Relaxed structures: Sr2RuFeO6

One point defect at a time was put into Sr2RuFeO6: Fe vacancy; Sr vacancy; Ru vacancy. The perfect cell has 40 atoms. Its lattice was held, and the atoms relaxed.

Sr2RuFeO6 (C2/m), spin-polarized, relaxed in r2SCAN:
{"group": "C2/m", "cell": {"a": 9.613, "b": 5.546, "c": 5.583, "beta": 125.47}, "sites": [["Fe", "2a", 0, 0, 0], ["O", "4i", 0.2475, 0.5, 0.7909], ["O", "8j", 0.0225, 0.2524, 0.2754], ["Ru", "2d", 0, 0.5, 0.5], ["Sr", "4i", 0.25, 0.5, 0.2515]]}

A neutral Fe vacancy in Sr2RuFeO6 (C2/m), 40-atom cell, spin-polarized, relaxed in r2SCAN:
{"group": "C2/m", "cell": {"a": 11.166, "b": 11.092, "c": 9.613, "beta": 125.47}, "sites": [["Fe", "2b", 0, 0.5, 0], ["Fe", "4h", 0, 0.2522, 0.5], ["O", "4i", 0.0857, 0.5, 0.2315], ["O", "4i", 0.1199, 0, 0.2757], ["O", "8j", 0.1032, 0.251, 0.7529], ["O", "8j", 0.1338, 0.3752, 0.5133], ["O", "8j", 0.1398, 0.3735, 0.0306], ["O", "8j", 0.1439, 0.1232, 0.5369], ["O", "8j", 0.1447, 0.1319, 0.0193], ["Ru", "4e", 0.25, 0.25, 0], ["Ru", "4i", 0.2493, 0.5, 0.4918], ["Sr", "4i", 0.1231, 0, 0.7591], ["Sr", "4i", 0.1346, 0.5, 0.7508], ["Sr", "8j", 0.1231, 0.2429, 0.2443]]}

A neutral Fe vacancy in Sr2RuFeO6 (C2/m), 40-atom cell, spin-polarized, relaxed in PBEsol (doubtful):
{"group": "C2/m", "cell": {"a": 10.991, "b": 10.911, "c": 9.444, "beta": 125.58}, "sites": [["Fe", "2b", 0, 0.5, 0], ["Fe", "4h", 0, 0.2493, 0.5], ["O", "4i", 0.1501, 0.5, 0.2347], ["O", "4i", 0.1505, 0, 0.2722], ["O", "8j", 0.1039, 0.3752, 0.4627], ["O", "8j", 0.1062, 0.3746, 0.9646], ["O", "8j", 0.1197, 0.1271, 0.488], ["O", "8j", 0.1252, 0.1291, 0.9873], ["O", "8j", 0.1461, 0.2442, 0.7467], ["Ru", "4e", 0.25, 0.25, 0], ["Ru", "4i", 0.2425, 0.5, 0.49], ["Sr", "4i", 0.113, 0, 0.7518], ["Sr", "4i", 0.14, 0.5, 0.7596], ["Sr", "8j", 0.1207, 0.24, 0.2434]]}

A neutral Sr vacancy in Sr2RuFeO6 (C2/m), 40-atom cell, spin-polarized, relaxed in r2SCAN:
39
Lattice="-3.243 -5.5459 4.5444 3.243 -5.5459 -4.5444 6.3703 -5.5459 4.551" pbc="T T T"
Ru 1.642 -8.284 -2.261
Ru 1.642 -2.807 -2.261
O 3.1 -8.424 -1.008
Fe 0.015 -11.092 0.015
Fe 4.787 -8.302 -0.001
Fe 0.028 -5.546 -0.012
O 1.723 -11.092 0.953
O 6.49 -8.288 1.03
O -0.764 -9.634 1.135
Sr 1.59 -8.318 1.136
O 1.639 -5.546 1.133
Sr 1.59 -2.774 1.136
O -0.764 -1.458 1.135
O 4.09 -12.453 1.209
Sr 6.402 -11.092 1.155
O 4.09 -9.73 1.209
O -0.732 -6.942 1.211
O -0.732 -4.149 1.211
O 4.1 -6.944 1.277
Ru 3.192 -5.546 2.237
Ru 3.143 -11.092 2.294
O 2.374 -12.51 3.311
O 7.053 -12.533 3.343
O 2.374 -9.673 3.311
O 7.053 -9.65 3.343
O 2.311 -6.927 3.347
O 7.08 -6.933 3.321
O 2.311 -4.165 3.347
Sr 4.771 -13.865 3.423
Sr 4.771 -8.318 3.423
Sr -0.008 -5.546 3.391
O 4.687 -11.092 3.52
O -0.143 -8.214 3.537
O 4.657 -5.546 3.563
Fe 1.544 -8.336 4.543
O 3.247 -8.349 5.574
Sr 3.157 -11.092 5.682
O 0.857 -9.693 5.821
O 3.837 -9.704 7.865

A neutral Sr vacancy in Sr2RuFeO6 (C2/m), 40-atom cell, spin-polarized, relaxed in PBEsol (doubtful):
39
Lattice="-3.1935 -5.4557 4.4721 3.1935 -5.4557 -4.4721 6.2514 -5.4557 4.4632" pbc="T T T"
Fe 3.201 -5.456 -4.442
Ru 1.627 -8.125 -2.215
Ru 1.627 -2.787 -2.215
O 5.5 -6.886 -1.218
O 3.074 -8.254 -0.977
Fe 4.712 -8.115 -0.018
Fe 0.047 -5.456 -0.008
O 1.658 -10.911 0.969
O 6.369 -8.163 0.998
O 1.614 -5.456 0.991
Sr 6.274 -10.911 1.08
O -0.736 -9.504 1.091
Sr 1.545 -8.189 1.106
Sr 1.545 -2.723 1.106
O -0.736 -1.407 1.091
O 4.034 -12.239 1.181
O 4.034 -9.584 1.181
O 4.026 -6.864 1.243
O -0.715 -6.812 1.194
O -0.715 -4.1 1.194
Ru 3.113 -5.456 2.15
Ru 3.078 -10.911 2.256
O 6.881 -12.306 3.288
O 2.306 -9.48 3.254
O 6.881 -9.517 3.288
O 2.243 -6.787 3.284
O 6.974 -6.813 3.278
O 2.243 -4.124 3.284
Sr 4.687 -13.641 3.362
Sr 4.687 -8.181 3.362
Sr -0.024 -5.456 3.355
O 4.574 -10.911 3.519
O -0.12 -8.113 3.495
O 4.605 -5.456 3.454
Fe 1.518 -8.252 4.454
O 3.175 -8.204 5.47
Sr 3.137 -10.911 5.639
O 0.833 -9.503 5.715
O 3.78 -9.554 7.75

A neutral Ru vacancy in Sr2RuFeO6 (C2/m), 40-atom cell, spin-polarized, relaxed in r2SCAN:
{"group": "C2/m", "cell": {"a": 11.166, "b": 11.092, "c": 9.613, "beta": 125.47}, "sites": [["Fe", "4f", 0.25, 0.25, 0.5], ["Fe", "4i", 0.2362, 0.5, 0.9875], ["O", "4i", 0.1529, 0.5, 0.7475], ["O", "4i", 0.1648, 0, 0.7942], ["O", "8j", 0.1036, 0.375, 0.9583], ["O", "8j", 0.1088, 0.3761, 0.4738], ["O", "8j", 0.1146, 0.128, 0.9841], ["O", "8j", 0.1307, 0.1368, 0.4811], ["O", "8j", 0.1478, 0.2529, 0.2457], ["Ru", "2d", 0, 0.5, 0.5], ["Ru", "4g", 0, 0.249, 0], ["Sr", "4i", 0.1171, 0, 0.2569], ["Sr", "4i", 0.1446, 0.5, 0.269], ["Sr", "8j", 0.1167, 0.2386, 0.737]]}

A neutral Ru vacancy in Sr2RuFeO6 (C2/m), 40-atom cell, spin-polarized, relaxed in PBEsol:
{"group": "C2/m", "cell": {"a": 10.991, "b": 10.911, "c": 9.444, "beta": 125.58}, "sites": [["Fe", "4f", 0.25, 0.25, 0.5], ["Fe", "4i", 0.2461, 0, 0.9884], ["O", "4i", 0.0977, 0, 0.7473], ["O", "4i", 0.1274, 0.5, 0.7887], ["O", "8j", 0.1003, 0.2519, 0.2489], ["O", "8j", 0.1319, 0.1255, 0.0148], ["O", "8j", 0.1363, 0.1254, 0.526], ["O", "8j", 0.1461, 0.3756, 0.0405], ["O", "8j", 0.1467, 0.365, 0.517], ["Ru", "2c", 0, 0, 0.5], ["Ru", "4g", 0, 0.2518, 0], ["Sr", "4i", 0.1223, 0.5, 0.2669], ["Sr", "4i", 0.1399, 0, 0.2554], ["Sr", "8j", 0.1209, 0.2638, 0.7387]]}
